Relaxed structures: NiCu9

In NiCu9, every Cu atom was replaced by Al, Fe or Ag. Each began in the structure of NiCu9, and the atoms and the lattice relaxed within its symmetry.

NiAl9 (P-6m2), relaxed in PBEsol (VASP):
{"group": "P-6m2", "cell": {"a": 2.816, "c": 22.516}, "sites": [["Al", "1c", "1/3", "2/3", 0], ["Al", "2g", 0, 0, 0.1048], ["Al", "2g", 0, 0, 0.3155], ["Al", "2h", "1/3", "2/3", 0.2102], ["Al", "2h", "1/3", "2/3", 0.4189], ["Ni", "1b", 0, 0, 0.5]]}

NiFe9 (P-6m2), spin-polarized, relaxed in PBEsol (VASP):
{"group": "P-6m2", "cell": {"a": 2.43, "c": 19.371}, "sites": [["Fe", "1c", "1/3", "2/3", 0], ["Fe", "2g", 0, 0, 0.099], ["Fe", "2g", 0, 0, 0.2976], ["Fe", "2h", "1/3", "2/3", 0.1984], ["Fe", "2h", "1/3", "2/3", 0.3958], ["Ni", "1b", 0, 0, 0.5]]}

NiAg9 (P-6m2), spin-polarized, relaxed in PBEsol (VASP):
{"group": "P-6m2", "cell": {"a": 2.834, "c": 23.105}, "sites": [["Ag", "1c", "1/3", "2/3", 0], ["Ag", "2g", 0, 0, 0.1024], ["Ag", "2g", 0, 0, 0.307], ["Ag", "2h", "1/3", "2/3", 0.2046], ["Ag", "2h", "1/3", "2/3", 0.4098], ["Ni", "1b", 0, 0, 0.5]]}
